Relaxed structures: NbN

One point defect at a time was put into NbN: N vacancy; Nb vacancy (3-fold site); N interstitial. The perfect cell has 36 atoms. Its lattice was held, and the atoms relaxed.

NbN (P-62m), relaxed in r2SCAN+SOC:
{"group": "P-62m", "cell": {"a": 5.225, "c": 2.908}, "sites": [["N", "3g", 0, 0.3906, 0.5], ["Nb", "1b", 0, 0, 0.5], ["Nb", "2c", "1/3", "2/3", 0]]}

A neutral N vacancy in NbN (P-62m), 36-atom cell, relaxed in r2SCAN:
35
Lattice="-2.6125 -4.525 5.8177 5.225 0 5.8177 -2.6125 4.525 5.8177" pbc="T T T"
Nb -0.009 0.016 2.909
N -1.62 -2.732 5.813
N 1.005 -1.741 5.808
N -2.091 -0.029 5.82
Nb -0.014 0.025 5.818
N 3.176 0.037 5.813
N 1.07 1.796 5.82
N -1.59 2.755 5.827
Nb 0.003 -3.013 7.253
Nb -2.625 -1.513 7.297
Nb 2.608 -1.509 7.253
Nb -2.615 1.499 7.276
Nb 2.623 1.517 7.297
Nb 0.009 3.014 7.276
N -1.583 -2.753 8.719
N 1.028 -1.781 8.677
N -2.034 0.002 8.745
Nb 0.009 -0.016 8.744
N 3.175 -0.005 8.719
N 1.016 1.763 8.745
N -1.6 2.771 8.722
Nb 0.017 -3.011 10.156
Nb -2.601 -1.508 10.194
Nb 2.599 -1.52 10.156
Nb -2.614 1.514 10.183
Nb 2.607 1.499 10.194
Nb -0.005 3.021 10.183
Nb 2.599 -4.501 11.632
N -2.011 0.013 11.636
Nb 0.028 -0.048 11.641
N 0.994 1.748 11.636
N -2.033 -0.008 14.532
Nb 0.013 -0.023 14.527
N 1.024 1.757 14.532
N 1.032 -1.788 14.602

A neutral N vacancy in NbN (P-62m), 36-atom cell, relaxed in PBEsol:
35
Lattice="-2.5967 -4.4975 5.7783 5.1933 0 5.7783 -2.5967 4.4975 5.7783" pbc="T T T"
Nb -0.01 0.017 2.888
N -1.605 -2.71 5.775
N 1.003 -1.736 5.77
N -2.079 -0.024 5.78
Nb -0.014 0.025 5.78
N 3.149 0.035 5.775
N 1.06 1.789 5.78
N -1.579 2.735 5.786
Nb 0.003 -2.996 7.206
Nb -2.606 -1.498 7.245
Nb 2.593 -1.5 7.206
Nb -2.6 1.491 7.226
Nb 2.601 1.507 7.245
Nb 0.009 2.997 7.226
N 1.026 -1.778 8.629
N -1.571 -2.731 8.661
N -2.026 0.003 8.684
Nb 0.009 -0.016 8.683
N 3.151 -0.006 8.661
N 1.011 1.756 8.684
N -1.588 2.75 8.663
Nb 0.009 -2.994 10.089
Nb -2.586 -1.499 10.123
Nb 2.588 -1.505 10.089
Nb -2.597 1.505 10.114
Nb 2.591 1.49 10.123
Nb -0.005 3.002 10.114
Nb 2.583 -4.474 11.552
Nb 0.036 -0.062 11.563
N -2 0.011 11.557
N 0.991 1.738 11.557
N -2.028 -0.008 14.434
Nb 0.012 -0.02 14.433
N 1.021 1.752 14.434
N 1.028 -1.781 14.492

A neutral N vacancy in NbN (P-62m), 36-atom cell, relaxed in r2SCAN+SOC:
35
Lattice="-2.6127 -4.5253 5.8166 5.2254 0 5.8166 -2.6127 4.5253 5.8166" pbc="T T T"
Nb -0.009 0.016 2.908
N -1.62 -2.732 5.812
N 1.005 -1.741 5.807
N -2.091 -0.028 5.819
Nb -0.014 0.025 5.817
N 3.176 0.037 5.812
N 1.07 1.796 5.819
N -1.591 2.755 5.826
Nb 0.003 -3.013 7.252
Nb -2.625 -1.513 7.295
Nb 2.608 -1.509 7.252
Nb -2.615 1.5 7.275
Nb 2.623 1.517 7.295
Nb 0.009 3.015 7.275
N -1.583 -2.753 8.717
N 1.028 -1.781 8.675
N -2.034 0.002 8.743
Nb 0.009 -0.016 8.743
N 3.176 -0.005 8.717
N 1.016 1.763 8.743
N -1.6 2.771 8.72
Nb 0.017 -3.011 10.154
Nb -2.602 -1.508 10.192
Nb 2.6 -1.52 10.154
Nb -2.614 1.514 10.181
Nb 2.607 1.499 10.192
Nb -0.005 3.021 10.181
Nb 2.599 -4.502 11.63
N -2.011 0.013 11.634
Nb 0.028 -0.048 11.638
N 0.995 1.748 11.634
N -2.033 -0.008 14.53
Nb 0.013 -0.023 14.524
N 1.024 1.757 14.53
N 1.032 -1.788 14.599

A neutral Nb vacancy (3-fold site) in NbN (P-62m), 36-atom cell, relaxed in r2SCAN:
{"group": "R3m", "cell": {"a": 9.05, "c": 17.453}, "sites": [["N", "9b", 0.0673, 0.5336, 0.6667], ["N", "9b", 0.0712, 0.5356, 0.3335], ["N", "9b", 0.0731, 0.5365, 0.9998], ["N", "9b", 0.0735, 0.5367, 0.1661], ["N", "9b", 0.0749, 0.5375, 0.8324], ["N", "9b", 0.0752, 0.5376, 0.5017], ["Nb", "3a", 0, 0, 0.1661], ["Nb", "3a", 0, 0, 0.3319], ["Nb", "3a", 0, 0, 0.5007], ["Nb", "3a", 0, 0, 0.6677], ["Nb", "3a", 0, 0, 0.8325], ["Nb", "18c", 0.0014, 0.3337, 0.9175], ["Nb", "18c", 0.0016, 0.3336, 0.0826]]}

A neutral Nb vacancy (3-fold site) in NbN (P-62m), 36-atom cell, relaxed in PBEsol:
{"group": "R3m", "cell": {"a": 8.995, "c": 17.335}, "sites": [["N", "9b", 0.0676, 0.5338, 0.6667], ["N", "9b", 0.0706, 0.5353, 0.3335], ["N", "9b", 0.0724, 0.5362, 0.9998], ["N", "9b", 0.0727, 0.5364, 0.1661], ["N", "9b", 0.0739, 0.537, 0.8326], ["N", "9b", 0.0741, 0.5371, 0.5014], ["Nb", "3a", 0, 0, 0.1659], ["Nb", "3a", 0, 0, 0.332], ["Nb", "3a", 0, 0, 0.5007], ["Nb", "3a", 0, 0, 0.6677], ["Nb", "3a", 0, 0, 0.8329], ["Nb", "18c", 0.0015, 0.3337, 0.9174], ["Nb", "18c", 0.0015, 0.3336, 0.0827]]}

A neutral Nb vacancy (3-fold site) in NbN (P-62m), 36-atom cell, relaxed in r2SCAN+SOC:
{"group": "R3m", "cell": {"a": 9.051, "c": 17.45}, "sites": [["N", "9b", 0.0673, 0.5336, 0.6667], ["N", "9b", 0.0712, 0.5356, 0.3335], ["N", "9b", 0.0731, 0.5365, 0.9998], ["N", "9b", 0.0735, 0.5368, 0.1661], ["N", "9b", 0.0749, 0.5375, 0.8324], ["N", "9b", 0.0752, 0.5376, 0.5017], ["Nb", "3a", 0, 0, 0.1661], ["Nb", "3a", 0, 0, 0.3319], ["Nb", "3a", 0, 0, 0.5007], ["Nb", "3a", 0, 0, 0.6677], ["Nb", "3a", 0, 0, 0.8326], ["Nb", "18c", 0.0014, 0.3337, 0.9175], ["Nb", "18c", 0.0016, 0.3336, 0.0826]]}

A neutral N interstitial in NbN (P-62m), 36-atom cell, relaxed in r2SCAN:
37
Lattice="-2.6125 -4.525 5.8177 5.225 0 5.8177 -2.6125 4.525 5.8177" pbc="T T T"
Nb -0.013 -0.023 2.901
N -1.625 -2.815 5.772
N 1.091 -1.783 5.761
Nb 0.005 0.009 5.772
N 3.178 0.001 5.818
N -2.09 0.053 5.761
N 1.027 1.779 5.808
N -1.588 2.753 5.818
Nb 0.009 -3.025 7.276
Nb -2.624 -1.505 7.276
Nb 2.614 -1.518 7.272
N -0.653 -1.131 7.275
Nb -2.622 1.504 7.272
Nb 2.606 1.512 7.269
Nb 0.006 3.013 7.269
N 3.173 0.004 8.718
N 1.028 1.78 8.726
N -1.583 2.75 8.718
N -1.624 -2.813 8.776
N 1.089 -1.784 8.787
Nb 0.008 0.014 8.776
N -2.089 0.051 8.787
Nb 0.001 -3.015 10.187
Nb -2.611 -1.507 10.187
Nb 2.621 -1.507 10.185
Nb -2.615 1.517 10.185
Nb 2.607 1.519 10.17
Nb 0.012 3.017 10.17
N 1.019 -1.771 11.635
N -2.043 -0.003 11.635
N 1.025 1.775 11.639
Nb 2.6 4.504 11.624
Nb 0.003 0.006 11.653
N 1.018 -1.767 14.548
N -2.039 -0.002 14.548
Nb 0.001 0.002 14.543
N 1.023 1.772 14.547

A neutral N interstitial in NbN (P-62m), 36-atom cell, relaxed in PBEsol:
37
Lattice="-2.5967 -4.4975 5.7783 5.1933 0 5.7783 -2.5967 4.4975 5.7783" pbc="T T T"
Nb -0.014 -0.025 2.878
N -1.613 -2.794 5.737
N 1.082 -1.777 5.728
N -2.08 0.049 5.728
Nb 0.008 0.014 5.73
N 3.151 0.001 5.779
N 1.026 1.778 5.768
N -1.575 2.729 5.779
Nb 0.007 -3.01 7.226
Nb -2.61 -1.499 7.226
Nb 2.596 -1.509 7.224
N -0.646 -1.118 7.225
Nb -2.605 1.494 7.224
Nb 2.59 1.503 7.22
Nb 0.006 2.995 7.22
N -1.612 -2.792 8.712
N 1.081 -1.777 8.722
N -2.079 0.047 8.722
Nb 0.011 0.019 8.719
N 3.146 0.003 8.66
N 1.027 1.778 8.666
N -1.571 2.726 8.66
Nb 0.001 -2.996 10.116
Nb -2.595 -1.497 10.116
Nb 2.606 -1.498 10.117
Nb -2.6 1.508 10.117
Nb 2.591 1.51 10.103
Nb 0.012 2.999 10.103
Nb 2.583 4.474 11.548
N 1.016 -1.765 11.555
N -2.036 -0.003 11.555
Nb 0.003 0.006 11.576
N 1.022 1.769 11.56
Nb 0.001 0.002 14.444
N 1.019 1.766 14.449
N 1.015 -1.762 14.45
N -2.033 -0.002 14.45

A neutral N interstitial in NbN (P-62m), 36-atom cell, relaxed in r2SCAN+SOC:
37
Lattice="-2.6127 -4.5253 5.8166 5.2254 0 5.8166 -2.6127 4.5253 5.8166" pbc="T T T"
Nb -0.013 -0.023 2.901
N -1.625 -2.815 5.771
N 1.091 -1.783 5.76
Nb 0.005 0.009 5.771
N 3.178 0.001 5.817
N -2.09 0.054 5.76
N 1.027 1.779 5.806
N -1.588 2.753 5.817
Nb 0.009 -3.025 7.274
Nb -2.625 -1.505 7.274
Nb 2.614 -1.518 7.271
N -0.653 -1.132 7.273
Nb -2.622 1.505 7.271
Nb 2.606 1.512 7.267
Nb 0.006 3.013 7.267
N 3.173 0.004 8.717
N 1.028 1.78 8.725
N -1.583 2.75 8.717
N -1.624 -2.814 8.774
N 1.089 -1.784 8.786
Nb 0.008 0.014 8.774
N -2.09 0.051 8.786
Nb 0 -3.015 10.185
Nb -2.611 -1.507 10.185
Nb 2.621 -1.507 10.183
Nb -2.616 1.517 10.183
Nb 2.607 1.519 10.168
Nb 0.012 3.017 10.168
N 1.019 -1.771 11.632
N -2.043 -0.003 11.632
N 1.025 1.775 11.637
Nb 2.6 4.504 11.622
Nb 0.003 0.006 11.651
N 1.018 -1.767 14.546
N -2.039 -0.002 14.546
Nb 0.001 0.002 14.54
N 1.023 1.772 14.544
